Relaxed structures from a DFT study of Na on C's site in Si2CN4 (Aea2)

They can include metastable forms and reference structures, such as a clean host or a free molecule. Learned potentials proposed many of the starting structures, and made any amorphous part.

A periodic cell (C11N48NaSi24, charge -3), relaxed in r2SCAN:
84
Lattice="10.9346 0 0 5.4673 -6.963 -7.2743 5.4673 6.963 -7.2743" pbc="T T T"
C 15.69 0.038 -13.654
C 14.443 0.032 -12.553
Na 11.785 -0.191 -12.283
N 13.902 1.166 -12.168
N 13.956 -1.125 -12.113
N 19.484 -1.112 -11.753
C 19.147 0.047 -11.821
N 18.827 1.206 -11.778
Si 7.611 -4.147 -9.713
Si 13.077 -4.123 -9.71
Si 10.369 -2.893 -9.66
Si 15.85 -2.855 -9.672
Si 11.508 2.805 -9.678
Si 16.877 2.905 -9.681
Si 8.768 4.133 -9.719
Si 14.199 4.182 -9.709
N 10.823 -1.246 -9.457
C 16.349 0.029 -9.476
N 16.45 1.241 -9.468
N 16.256 -1.184 -9.431
C 10.963 -0.045 -9.415
N 11.119 1.154 -9.368
N 17.011 -3.93 -8.969
N 8.819 -3.166 -8.954
N 7.511 3.189 -8.981
N 10.284 3.801 -8.953
N 15.732 3.968 -8.951
N 11.548 -3.892 -8.906
N 14.292 -3.152 -8.944
N 13.03 3.154 -8.943
Si 5.867 -4.669 -7.295
Si 8.6 -2.862 -7.265
Si 7.594 2.85 -7.29
Si 15.957 4.7 -7.293
Si 11.304 -4.301 -7.183
Si 14.175 -2.894 -7.244
Si 13.221 2.892 -7.247
Si 10.393 4.239 -7.238
C 7.964 -0.029 -7.081
N 7.701 1.151 -7.092
N 5.518 6.255 -7.119
N 5.37 -6.226 -7.002
N 8.2 -1.213 -7.028
C 13.76 0.009 -6.986
N 13.603 1.215 -6.976
N 13.922 -1.197 -6.943
N 10.569 5.832 -6.869
N 10.775 -5.772 -6.705
N 7.412 -3.895 -6.584
N 10.175 -3.078 -6.552
N 12.884 -3.805 -6.521
N 15.663 -3.44 -6.543
N 11.669 3.242 -6.541
N 6.138 3.425 -6.546
N 8.925 3.589 -6.542
N 14.386 3.963 -6.544
Si 7.78 -4.296 -4.938
Si 5 -2.949 -4.92
Si 10.341 -2.775 -4.87
Si 5.989 2.869 -4.92
Si 11.472 2.879 -4.874
Si 8.752 4.203 -4.923
Si 14.223 4.205 -4.86
Si 13.088 -4.119 -4.846
N 5.385 -1.256 -4.771
C 5.519 -0.046 -4.788
N 5.655 1.165 -4.778
C 10.922 0.044 -4.652
N 11.201 1.216 -4.678
N 10.651 -1.128 -4.581
N 6.205 -3.924 -4.11
N 11.599 -3.686 -4.089
N 3.458 -3.214 -4.12
N 8.849 -3.166 -4.107
N 7.476 3.263 -4.107
N 12.971 3.264 -4.109
N 4.76 3.742 -4.074
N 10.225 3.758 -4.083
C 2.77 0.001 -2.269
N 2.628 1.198 -2.286
N 8.051 1.217 -2.275
N 2.935 -1.193 -2.244
N 8.207 -1.187 -2.195
C 8.138 0.016 -2.24

A periodic cell (C11N48NaSi24, charge -1), relaxed in r2SCAN:
84
Lattice="10.9346 0 0 5.4673 -6.963 -7.2743 5.4673 6.963 -7.2743" pbc="T T T"
C 16.406 0.001 -14.307
Na 10.89 0.066 -12.131
N 13.961 -1.227 -11.874
C 13.668 -0.062 -11.865
C 19.115 0.056 -11.863
N 18.95 1.247 -11.9
N 13.302 1.09 -11.77
N 19.37 -1.121 -11.744
Si 7.645 -4.172 -9.718
Si 13.107 -4.137 -9.712
Si 15.907 -2.884 -9.68
Si 10.353 -2.827 -9.682
Si 11.5 2.848 -9.682
Si 16.895 2.863 -9.677
Si 8.745 4.143 -9.708
Si 14.224 4.165 -9.72
N 16.319 -1.222 -9.47
C 16.399 -0.01 -9.481
N 16.478 1.203 -9.457
N 10.747 -1.183 -9.424
C 10.923 0.011 -9.406
N 11.095 1.205 -9.432
N 17.051 -3.958 -8.963
N 11.589 -3.773 -8.955
N 8.832 -3.169 -8.95
N 14.339 -3.168 -8.978
N 7.526 3.154 -8.974
N 13.023 3.184 -8.951
N 10.266 3.792 -8.952
N 15.752 3.946 -8.962
Si 5.876 -4.692 -7.302
Si 11.43 -4.122 -7.277
Si 8.608 -2.883 -7.261
Si 14.246 -2.849 -7.288
Si 7.614 2.85 -7.278
Si 13.253 2.886 -7.266
Si 10.434 4.126 -7.272
Si 15.985 4.696 -7.3
N 5.35 -6.239 -7.07
N 11.111 -5.767 -7
N 8.216 -1.232 -6.989
N 14.018 -1.164 -7.027
C 8.034 -0.033 -7.023
C 13.831 0.035 -7.043
N 7.84 1.165 -7.008
N 13.653 1.234 -7.011
N 10.768 5.769 -7.001
N 5.567 6.243 -7.031
N 7.47 -3.981 -6.559
N 6.161 3.433 -6.551
N 14.389 3.982 -6.557
N 12.931 -3.7 -6.534
N 15.698 -3.419 -6.549
N 10.18 -3.183 -6.545
N 11.68 3.174 -6.547
N 8.93 3.707 -6.533
Si 7.634 -4.214 -4.876
Si 13.116 -4.076 -4.864
Si 4.956 -2.859 -4.934
Si 10.358 -2.835 -4.868
Si 11.505 2.804 -4.873
Si 5.966 2.886 -4.933
Si 8.761 4.079 -4.862
Si 14.208 4.206 -4.873
N 5.347 -1.194 -4.798
C 5.461 0.015 -4.802
N 5.574 1.222 -4.775
C 10.932 -0.017 -4.658
N 11.2 1.157 -4.651
N 10.665 -1.192 -4.623
N 6.144 -3.797 -4.092
N 11.606 -3.758 -4.102
N 8.869 -3.261 -4.114
N 3.434 -3.146 -4.12
N 7.485 3.18 -4.119
N 12.995 3.221 -4.119
N 10.26 3.72 -4.099
N 4.776 3.825 -4.094
N 8.261 -1.188 -2.305
N 2.7 1.192 -2.28
C 2.79 -0.008 -2.223
C 8.134 0.008 -2.249
N 7.96 1.198 -2.167
N 2.922 -1.203 -2.134

A periodic cell (C11N48NaSi24, charge +1), relaxed in r2SCAN:
84
Lattice="10.9346 0 0 5.4673 -6.963 -7.2743 5.4673 6.963 -7.2743" pbc="T T T"
C 16.412 -0.025 -14.294
N 13.849 -1.257 -11.924
C 13.633 -0.078 -11.899
C 19.12 0.03 -11.904
Na 10.727 0.576 -11.877
N 19.055 1.239 -11.924
N 19.354 -1.151 -11.82
N 13.324 1.093 -11.813
Si 7.672 -4.178 -9.733
Si 13.138 -4.163 -9.707
Si 10.391 -2.851 -9.681
Si 15.878 -2.833 -9.728
Si 11.475 2.821 -9.677
Si 16.907 2.818 -9.706
Si 8.722 4.136 -9.699
Si 14.199 4.149 -9.725
N 16.335 -1.219 -9.481
C 16.391 -0.009 -9.494
N 16.448 1.198 -9.462
N 10.765 -1.216 -9.352
C 10.929 -0.023 -9.359
N 11.071 1.178 -9.434
N 17.069 -3.863 -8.984
N 11.611 -3.825 -8.963
N 8.863 -3.195 -8.959
N 14.346 -3.149 -8.979
N 7.516 3.121 -8.979
N 13 3.164 -8.962
N 10.251 3.786 -8.962
N 15.73 3.861 -8.971
Si 5.985 -4.242 -7.326
Si 11.46 -4.167 -7.282
Si 8.69 -2.874 -7.278
Si 14.211 -2.814 -7.297
Si 7.643 2.778 -7.295
Si 13.178 2.837 -7.279
Si 10.405 4.12 -7.278
Si 15.898 4.332 -7.298
N 5.601 -6.095 -6.953
N 11.167 -5.802 -6.979
N 8.258 -1.268 -6.969
N 14.005 -1.164 -6.989
C 8.08 -0.072 -7.024
C 13.788 0.026 -7.029
N 7.885 1.12 -7.025
N 13.586 1.216 -7.013
N 10.725 5.753 -6.988
N 11.642 3.159 -6.55
N 7.494 -3.926 -6.548
N 12.957 -3.727 -6.539
N 15.696 -3.329 -6.531
N 10.213 -3.222 -6.544
N 6.159 3.278 -6.542
N 8.903 3.688 -6.544
N 14.364 3.876 -6.545
Si 7.654 -4.211 -4.85
Si 13.124 -4.093 -4.869
Si 4.945 -2.831 -4.876
Si 10.377 -2.842 -4.873
Si 5.977 2.83 -4.884
Si 11.484 2.787 -4.877
Si 8.74 4.058 -4.877
Si 14.203 4.164 -4.86
N 5.408 -1.218 -4.706
C 5.473 -0.008 -4.723
N 5.542 1.198 -4.699
N 10.705 -1.21 -4.635
C 10.931 -0.026 -4.647
N 11.157 1.157 -4.609
N 6.118 -3.862 -4.11
N 11.61 -3.792 -4.115
N 8.87 -3.243 -4.119
N 3.421 -3.144 -4.115
N 7.5 3.131 -4.114
N 12.988 3.193 -4.123
N 10.251 3.737 -4.122
N 4.788 3.824 -4.101
N 8.289 -1.204 -2.237
C 2.728 -0.026 -2.192
C 8.194 -0.003 -2.212
N 2.614 1.174 -2.21
N 2.849 -1.223 -2.105
N 8.092 1.197 -2.121
N 10.932 -0.031 -0.467

A periodic cell (C11N48NaSi24, charge +3), relaxed in r2SCAN:
84
Lattice="10.9346 0 0 5.4673 -6.963 -7.2743 5.4673 6.963 -7.2743" pbc="T T T"
C 16.412 0.033 -14.305
N 19.294 -1.159 -11.984
N 13.69 -1.204 -11.892
C 19.149 0.038 -11.943
N 13.533 1.205 -11.85
N 19.026 1.234 -11.873
C 13.623 0.004 -11.815
Si 7.675 -4.134 -9.733
Si 13.136 -4.142 -9.688
Si 10.403 -2.798 -9.7
Si 15.83 -2.777 -9.739
Si 11.429 2.818 -9.693
Si 16.939 2.779 -9.744
Si 8.695 4.133 -9.701
Si 14.164 4.178 -9.699
C 16.4 -0.003 -9.457
N 10.724 -1.178 -9.389
N 16.317 -1.205 -9.421
C 10.891 0.016 -9.419
N 11.057 1.21 -9.386
N 16.481 1.197 -9.417
N 11.616 -3.78 -8.958
N 17.074 -3.764 -8.961
N 14.339 -3.124 -8.962
N 7.502 3.125 -8.96
N 12.948 3.203 -8.959
N 10.22 3.825 -8.962
N 15.706 3.755 -8.967
N 8.892 -3.211 -8.949
Si 11.5 -4.119 -7.28
Si 6.098 -3.647 -7.312
Si 8.789 -2.811 -7.286
Si 14.17 -2.756 -7.293
Si 7.682 2.771 -7.289
Si 13.04 2.819 -7.291
Si 15.759 3.727 -7.314
Si 10.358 4.182 -7.289
N 16.266 -6.75 -7.154
N 16.071 6.084 -7.087
N 11.237 -5.768 -6.981
N 8.272 -1.234 -7.015
N 13.925 -1.133 -6.989
C 8.167 -0.03 -7.018
C 13.653 0.039 -7.025
N 8.033 1.166 -6.957
N 13.403 1.215 -6.993
N 10.551 5.847 -7.015
Na 8.186 6.443 -7.023
N 7.545 -3.817 -6.518
N 12.996 -3.731 -6.528
N 10.262 -3.185 -6.521
N 15.697 -3.154 -6.502
N 6.157 3.178 -6.509
N 11.571 3.247 -6.528
N 8.821 3.838 -6.545
N 14.308 3.752 -6.524
Si 13.136 -4.117 -4.861
Si 11.434 2.843 -4.861
Si 7.661 -4.124 -4.801
Si 4.924 -2.789 -4.796
Si 10.403 -2.785 -4.848
Si 5.972 2.81 -4.804
Si 8.688 4.126 -4.842
Si 14.179 4.173 -4.841
N 5.376 -1.193 -4.57
N 10.787 -1.167 -4.601
C 5.448 0.01 -4.611
C 10.922 0.031 -4.628
N 5.517 1.213 -4.602
N 11.061 1.228 -4.586
N 6.125 -3.808 -4.103
N 11.612 -3.781 -4.118
N 3.399 -3.131 -4.101
N 8.874 -3.136 -4.098
N 7.497 3.148 -4.096
N 12.949 3.218 -4.107
N 4.771 3.829 -4.11
N 10.214 3.82 -4.121
C 2.644 -0.02 -2.273
N 2.512 1.175 -2.241
N 2.744 -1.219 -2.094
N 8.425 -1.168 -2.063
C 8.243 0.024 -2.142
N 8.096 1.217 -2.124

A periodic cell (C11N48NaSi24, charge -2, atomic moments summing to 0.6 μB), relaxed in r2SCAN:
84
Lattice="10.9346 0 0 5.4673 -6.963 -7.2743 5.4673 6.963 -7.2743" pbc="T T T"
C 15.683 0.027 -13.655
C 14.428 0.01 -12.562
N 13.926 -1.154 -12.155
Na 11.748 -0.301 -12.098
N 13.892 1.136 -12.147
C 19.15 0.059 -11.819
N 18.83 1.217 -11.803
N 19.51 -1.094 -11.741
Si 7.619 -4.157 -9.733
Si 13.084 -4.13 -9.708
Si 10.373 -2.898 -9.657
Si 15.843 -2.832 -9.689
Si 11.51 2.799 -9.679
Si 16.881 2.907 -9.688
Si 8.771 4.126 -9.719
Si 14.194 4.188 -9.72
C 16.345 0.041 -9.484
N 16.433 1.253 -9.472
N 10.828 -1.251 -9.448
N 16.264 -1.173 -9.442
C 10.968 -0.05 -9.393
N 11.131 1.149 -9.356
N 17.01 -3.922 -8.982
N 8.819 -3.183 -8.96
N 7.514 3.175 -8.984
N 10.291 3.801 -8.96
N 11.549 -3.907 -8.913
N 14.293 -3.139 -8.95
N 13.039 3.153 -8.949
N 15.738 3.989 -8.947
Si 5.899 -4.585 -7.323
Si 8.593 -2.88 -7.273
Si 14.167 -2.876 -7.251
Si 7.61 2.822 -7.298
Si 13.234 2.901 -7.255
Si 15.939 4.645 -7.289
Si 11.301 -4.314 -7.187
Si 10.4 4.233 -7.245
N 16.269 6.33 -7.219
C 7.927 -0.061 -7.082
N 7.683 1.124 -7.099
N 8.134 -1.252 -7.023
C 13.794 0.03 -6.978
N 13.646 1.238 -6.958
N 5.587 -6.308 -6.857
N 13.952 -1.178 -6.946
N 10.565 5.826 -6.875
N 10.771 -5.78 -6.694
N 7.407 -3.955 -6.595
N 10.161 -3.092 -6.562
N 12.881 -3.791 -6.526
N 15.656 -3.469 -6.543
N 11.689 3.248 -6.548
N 6.156 3.437 -6.546
N 8.941 3.556 -6.548
N 14.399 4.009 -6.548
Si 7.781 -4.327 -4.921
Si 4.999 -2.953 -4.912
Si 10.336 -2.773 -4.883
Si 5.994 2.856 -4.916
Si 11.476 2.876 -4.886
Si 8.755 4.179 -4.935
Si 13.08 -4.104 -4.85
N 5.393 -1.265 -4.79
C 5.518 -0.053 -4.802
N 5.641 1.16 -4.791
Si 14.228 4.224 -4.847
C 10.918 0.047 -4.668
N 11.204 1.217 -4.678
N 10.638 -1.124 -4.608
N 6.204 -3.939 -4.116
N 11.595 -3.674 -4.091
N 3.456 -3.208 -4.124
N 8.848 -3.174 -4.114
N 7.484 3.239 -4.11
N 12.979 3.266 -4.121
N 4.772 3.754 -4.081
N 10.233 3.762 -4.092
C 2.749 -0.013 -2.266
N 2.588 1.182 -2.282
N 2.91 -1.206 -2.221
N 8.208 -1.184 -2.202
C 8.155 0.02 -2.235
N 8.102 1.224 -2.236

A periodic cell (C11N48NaSi24, atomic moments summing to 0.6 μB), relaxed in r2SCAN:
84
Lattice="10.9346 0 0 5.4673 -6.963 -7.2743 5.4673 6.963 -7.2743" pbc="T T T"
C 16.388 0.039 -14.28
N 19.037 1.248 -11.945
N 13.899 -1.231 -11.839
C 13.672 -0.05 -11.795
C 19.13 0.052 -11.846
N 19.207 -1.142 -11.68
N 13.457 1.133 -11.677
Si 7.676 -4.182 -9.686
Si 13.078 -4.1 -9.667
Si 8.737 4.121 -9.668
Si 14.249 4.191 -9.689
Si 15.912 -2.912 -9.636
Si 10.341 -2.751 -9.639
Si 16.917 2.796 -9.644
Si 11.506 2.864 -9.64
N 16.36 -1.271 -9.392
N 10.652 -1.114 -9.356
C 16.42 -0.058 -9.419
C 10.913 0.063 -9.363
N 16.479 1.158 -9.399
N 11.17 1.241 -9.3
N 17.055 -4.032 -8.921
N 11.583 -3.699 -8.91
N 8.822 -3.165 -8.904
N 14.351 -3.191 -8.927
N 7.536 3.111 -8.928
N 13.028 3.274 -8.911
N 10.269 3.838 -8.924
N 15.794 3.938 -8.931
N 5.62 -6.415 -7.465
Si 5.918 -4.643 -7.246
Si 11.429 -4.087 -7.245
Si 8.595 -2.886 -7.217
Si 14.244 -2.814 -7.246
Si 7.637 2.826 -7.227
Si 13.257 2.928 -7.236
Si 10.427 4.165 -7.239
Si 15.961 4.587 -7.229
N 11.117 -5.734 -6.989
N 14.053 -1.118 -7.026
C 13.857 0.081 -7.031
N 13.674 1.282 -6.99
N 10.721 5.811 -6.971
N 8.155 -1.257 -6.907
C 7.999 -0.053 -6.949
N 7.826 1.148 -6.931
N 5.326 6.31 -6.886
N 7.468 -4.025 -6.511
N 12.925 -3.656 -6.495
N 15.699 -3.426 -6.506
N 10.167 -3.173 -6.503
N 11.697 3.236 -6.513
N 6.177 3.435 -6.49
N 8.937 3.708 -6.486
N 14.412 4.025 -6.51
Si 4.96 -2.856 -4.879
Si 11.505 2.832 -4.857
Si 5.952 2.895 -4.858
Si 7.651 -4.224 -4.804
Si 13.138 -4.095 -4.841
Si 10.382 -2.855 -4.836
N 5.332 -1.184 -4.754
C 5.439 0.026 -4.763
Si 8.749 4.095 -4.813
Si 14.195 4.244 -4.807
C 10.967 -0.023 -4.728
N 5.54 1.235 -4.739
N 11.162 1.164 -4.721
N 10.794 -1.214 -4.565
N 11.615 -3.801 -4.064
N 8.875 -3.202 -4.083
N 3.432 -3.138 -4.078
N 7.485 3.169 -4.076
N 13 3.188 -4.086
N 10.258 3.711 -4.054
N 6.16 -3.779 -4.049
N 4.76 3.848 -4.042
N 2.774 1.175 -2.274
N 8.556 -1.096 -2.221
Na 11.122 -0.558 -2.168
C 2.81 -0.024 -2.201
C 8.174 0.053 -2.184
N 2.752 -1.234 -2.094
N 7.842 1.205 -2.105

A periodic cell (C11N48NaSi24, charge +2, atomic moments summing to 0.6 μB), relaxed in r2SCAN:
84
Lattice="10.9346 0 0 5.4673 -6.963 -7.2743 5.4673 6.963 -7.2743" pbc="T T T"
C 16.376 0.037 -14.292
N 10.907 0.071 -13.872
N 19.224 -1.204 -11.88
C 19.13 -0.002 -11.919
N 19.032 1.198 -11.906
N 13.811 -1.211 -11.835
C 13.677 -0.014 -11.836
N 13.54 1.184 -11.777
Si 7.685 -4.148 -9.693
Si 13.118 -4.112 -9.669
Si 10.383 -2.76 -9.675
Si 15.882 -2.843 -9.695
Si 16.972 2.737 -9.732
Si 11.457 2.85 -9.687
Si 8.715 4.13 -9.691
Si 14.199 4.189 -9.698
N 16.316 -1.231 -9.427
N 10.685 -1.127 -9.413
C 16.399 -0.032 -9.437
C 10.917 0.055 -9.409
N 16.476 1.175 -9.375
N 11.146 1.237 -9.333
N 15.757 3.776 -8.952
N 17.087 -3.842 -8.948
N 11.613 -3.719 -8.938
N 8.876 -3.174 -8.932
N 14.372 -3.188 -8.934
N 7.523 3.115 -8.942
N 12.968 3.275 -8.936
N 10.239 3.836 -8.948
N 5.697 -5.971 -7.293
Si 6.022 -4.154 -7.268
Si 11.46 -4.114 -7.269
Si 8.72 -2.84 -7.251
Si 14.211 -2.811 -7.264
Si 7.713 2.77 -7.266
Si 13.062 2.816 -7.284
Si 15.771 3.661 -7.295
Si 10.372 4.19 -7.266
C 13.712 0.02 -7.06
N 13.521 1.215 -7.055
N 11.098 -5.738 -7.003
N 13.929 -1.163 -7.009
C 8.154 -0.045 -6.984
N 8.003 1.152 -6.959
N 10.713 5.809 -6.978
N 8.286 -1.24 -6.936
N 7.529 -3.87 -6.506
N 12.973 -3.746 -6.521
N 15.711 -3.26 -6.508
N 10.245 -3.151 -6.508
N 6.183 3.172 -6.479
N 11.59 3.21 -6.521
N 8.871 3.777 -6.51
N 14.324 3.77 -6.508
Si 13.154 -4.145 -4.862
Si 11.464 2.823 -4.852
Si 7.682 -4.173 -4.81
Si 4.939 -2.829 -4.84
Si 10.413 -2.826 -4.838
Si 5.989 2.807 -4.77
Si 8.727 4.136 -4.829
Si 14.191 4.156 -4.811
N 5.338 -1.2 -4.623
C 5.441 -0.001 -4.619
C 10.966 -0.02 -4.637
N 5.533 1.203 -4.567
N 11.096 1.175 -4.641
N 10.855 -1.218 -4.467
N 6.155 -3.795 -4.093
N 11.627 -3.821 -4.107
N 3.418 -3.165 -4.092
N 8.89 -3.155 -4.085
N 7.515 3.158 -4.077
N 12.98 3.161 -4.093
N 4.781 3.823 -4.082
N 10.243 3.756 -4.089
C 2.749 -0.017 -2.186
N 2.625 1.179 -2.173
N 2.721 -1.231 -2.124
N 8.646 -1.109 -2.11
C 8.241 0.039 -2.145
N 7.931 1.195 -2.105
Na 11.126 -0.609 -1.962

A periodic cell (C11N48NaSi24, charge -3), relaxed in r2SCAN:
84
Lattice="10.9346 0 0 5.4673 -6.963 -7.2743 5.4673 6.963 -7.2743" pbc="T T T"
C 16.404 -0.004 -14.346
Na 10.941 0 -13.035
N 13.876 -1.158 -11.808
N 19.005 1.172 -11.804
C 13.674 0.031 -11.609
C 19.126 -0.031 -11.624
N 19.291 -1.201 -11.403
N 13.445 1.188 -11.378
Si 7.771 -3.988 -9.778
Si 10.477 -2.805 -9.789
Si 11.388 2.825 -9.788
Si 14.105 3.988 -9.783
Si 13.156 -4.229 -9.744
Si 15.906 -2.854 -9.692
N 11.063 -1.192 -9.685
C 10.93 0.012 -9.675
N 10.796 1.216 -9.663
Si 16.901 2.838 -9.688
Si 8.706 4.235 -9.74
N 16.13 -1.184 -9.406
C 16.402 -0.007 -9.432
N 16.674 1.171 -9.396
N 11.659 -3.801 -8.976
N 17.187 -3.744 -8.96
N 14.399 -3.316 -8.976
N 8.974 -3.025 -8.974
N 12.892 3.048 -8.975
N 7.476 3.302 -8.975
N 15.621 3.738 -8.964
N 10.21 3.823 -8.975
N 9.179 -0.775 -7.375
N 12.724 0.783 -7.406
Si 11.455 -4.154 -7.3
Si 14.211 -2.972 -7.302
Si 8.887 -2.467 -7.329
Si 12.986 2.475 -7.336
Si 7.656 2.962 -7.299
Si 10.416 4.15 -7.294
Si 6.31 -3.857 -7.206
C 13.252 -0.288 -7.243
C 8.623 0.285 -7.223
Si 15.565 3.865 -7.209
N 10.946 -5.76 -7.057
N 13.736 -1.373 -7.042
N 8.101 1.354 -7.03
N 10.926 5.752 -7.033
N 15.712 -3.227 -6.56
N 10.312 -3.12 -6.551
N 11.556 3.106 -6.552
N 6.156 3.229 -6.556
N 12.995 -3.946 -6.543
N 7.508 -2.844 -6.478
N 14.36 2.86 -6.479
N 8.875 3.932 -6.541
N 6.801 -5.222 -6.373
N 15.07 5.228 -6.377
Si 7.518 -4.257 -5.096
Si 14.339 4.259 -5.104
Si 4.883 -2.794 -4.901
Si 6.045 2.811 -4.894
Si 13.116 -4.203 -4.837
Si 10.351 -2.855 -4.85
Si 11.523 2.83 -4.85
Si 8.765 4.202 -4.835
N 5.077 -1.128 -4.685
C 5.462 0.011 -4.693
C 10.939 -0.015 -4.564
N 5.845 1.151 -4.639
N 10.71 -1.204 -4.522
N 11.167 1.175 -4.536
N 8.864 -3.33 -4.17
N 13.008 3.304 -4.168
N 11.595 -3.812 -4.104
N 6.125 -3.657 -4.121
N 3.366 -3.155 -4.13
N 7.564 3.176 -4.129
N 4.804 3.682 -4.123
N 10.278 3.781 -4.103
N 8.19 -1.321 -2.345
C 8.101 -0.122 -2.301
C 2.833 0.127 -2.284
N 2.771 1.328 -2.32
N 2.908 -1.084 -2.208
N 7.995 1.085 -2.217

A periodic cell (C11N48NaSi24, charge +1), relaxed in r2SCAN:
84
Lattice="10.9346 0 0 5.4673 -6.963 -7.2743 5.4673 6.963 -7.2743" pbc="T T T"
C 16.414 0.005 -14.345
C 10.937 0.024 -14.219
N 19.222 -1.213 -11.859
N 13.977 -1.124 -11.873
C 19.022 -0.023 -11.876
C 13.783 0.068 -11.875
N 18.809 1.167 -11.839
N 13.603 1.264 -11.823
Si 7.666 -4.159 -9.709
Si 13.129 -4.06 -9.726
Si 10.387 -2.785 -9.726
Si 15.891 -2.829 -9.731
Si 11.492 2.845 -9.723
Si 16.928 2.833 -9.723
Si 8.745 4.093 -9.717
Si 14.219 4.21 -9.699
C 16.398 0.008 -9.561
N 10.709 -1.154 -9.454
N 16.323 -1.197 -9.536
C 10.936 0.029 -9.489
N 11.163 1.213 -9.474
N 16.468 1.217 -9.543
N 17.081 -3.825 -8.952
N 11.618 -3.737 -8.969
N 8.881 -3.189 -8.972
N 14.368 -3.135 -8.964
N 7.517 3.143 -8.962
N 12.999 3.248 -8.967
N 10.26 3.794 -8.964
N 15.755 3.864 -8.961
Si 6.015 -4.112 -7.257
Si 11.46 -4.132 -7.301
Si 8.735 -2.785 -7.305
Si 14.199 -2.806 -7.282
Si 7.681 2.831 -7.273
Si 13.138 2.811 -7.299
Si 10.431 4.14 -7.279
Si 15.863 4.142 -7.254
N 11.006 -5.749 -7.056
N 8.324 -1.173 -7.053
C 13.674 -0.003 -7.063
N 13.579 1.198 -7.088
N 13.777 -1.202 -6.974
C 8.209 0.027 -7.04
N 8.085 1.224 -6.958
N 5.327 5.787 -7.022
N 10.885 5.761 -7.039
N 5.632 -5.746 -6.939
N 12.991 -3.816 -6.553
N 10.272 -3.101 -6.556
N 8.889 3.84 -6.553
N 7.543 -3.767 -6.535
N 15.727 -3.14 -6.538
N 11.606 3.094 -6.547
N 6.154 3.181 -6.538
N 14.338 3.795 -6.538
N 10.929 0.023 -5.316
Si 7.713 -4.091 -4.853
Si 13.13 -4.149 -4.871
Si 4.946 -2.795 -4.858
Si 10.42 -2.717 -4.898
Si 11.437 2.621 -4.871
Si 5.994 2.846 -4.857
Si 14.155 4.126 -4.857
Si 8.759 4.183 -4.871
N 5.236 -1.159 -4.559
C 5.457 0.027 -4.598
N 5.674 1.213 -4.566
N 10.792 -0.872 -4.527
N 6.192 -3.738 -4.119
N 11.645 -3.633 -4.106
N 3.447 -3.232 -4.114
N 8.912 -3.042 -4.121
N 12.97 3.089 -4.121
N 7.497 3.272 -4.119
N 10.243 3.684 -4.116
N 4.757 3.804 -4.124
N 2.809 -1.239 -2.222
Na 11.128 -0.537 -2.201
C 2.743 -0.031 -2.207
C 8.234 0.077 -2.204
N 8.018 1.256 -2.225
N 8.544 -1.095 -2.121
N 2.51 1.151 -2.127

A periodic cell (C11N48NaSi24, charge +3), relaxed in HSE06:
84
Lattice="10.9346 0 0 5.4673 -6.963 -7.2743 5.4673 6.963 -7.2743" pbc="T T T"
C 16.413 0.03 -14.315
N 19.299 -1.16 -11.997
N 13.715 -1.19 -11.893
C 19.142 0.029 -11.949
N 13.513 1.202 -11.88
N 19.005 1.217 -11.882
C 13.623 0.009 -11.828
Si 7.677 -4.132 -9.724
Si 13.138 -4.146 -9.686
Si 10.407 -2.798 -9.697
Si 15.832 -2.779 -9.733
Si 11.423 2.818 -9.691
Si 16.939 2.78 -9.739
Si 8.696 4.134 -9.7
Si 14.159 4.174 -9.692
C 16.4 -0.003 -9.46
N 10.725 -1.173 -9.408
N 16.296 -1.197 -9.428
C 10.895 0.014 -9.434
N 11.064 1.201 -9.411
N 16.503 1.189 -9.43
N 11.622 -3.777 -8.952
N 17.08 -3.753 -8.952
N 14.346 -3.14 -8.957
N 7.495 3.142 -8.953
N 12.939 3.202 -8.952
N 15.698 3.743 -8.957
N 10.215 3.819 -8.954
N 8.898 -3.21 -8.945
Si 11.496 -4.121 -7.276
Si 6.096 -3.634 -7.306
Si 8.792 -2.804 -7.284
Si 14.166 -2.765 -7.291
Si 7.686 2.778 -7.286
Si 13.037 2.81 -7.288
Si 15.757 3.693 -7.308
Si 10.362 4.178 -7.282
N 16.262 -6.696 -7.125
N 16.07 6.162 -7.071
N 11.225 -5.775 -6.998
N 8.297 -1.216 -7.031
N 13.903 -1.139 -7.009
C 8.181 -0.02 -7.029
C 13.636 0.027 -7.039
N 8.042 1.17 -6.975
N 13.386 1.198 -7.016
N 10.565 5.846 -7.03
Na 8.209 6.464 -7.036
N 7.542 -3.798 -6.515
N 12.996 -3.746 -6.526
N 10.261 -3.184 -6.515
N 15.692 -3.145 -6.495
N 6.162 3.168 -6.499
N 11.573 3.239 -6.518
N 14.311 3.733 -6.516
N 8.821 3.847 -6.539
Si 13.137 -4.126 -4.859
Si 11.43 2.835 -4.85
Si 7.66 -4.118 -4.803
Si 4.924 -2.788 -4.79
Si 10.407 -2.789 -4.842
Si 5.972 2.806 -4.795
Si 8.69 4.133 -4.836
Si 14.178 4.166 -4.835
N 5.358 -1.186 -4.555
N 10.777 -1.166 -4.601
C 5.446 0.009 -4.592
C 10.921 0.025 -4.623
N 5.53 1.203 -4.586
N 11.069 1.215 -4.588
N 6.129 -3.801 -4.098
N 11.617 -3.78 -4.111
N 3.403 -3.146 -4.096
N 8.879 -3.147 -4.09
N 7.495 3.16 -4.091
N 12.947 3.214 -4.1
N 4.769 3.822 -4.105
N 10.212 3.816 -4.113
C 2.648 -0.015 -2.275
C 8.238 0.018 -2.15
N 2.504 1.172 -2.231
N 2.767 -1.207 -2.116
N 8.427 -1.167 -2.08
N 8.077 1.204 -2.143
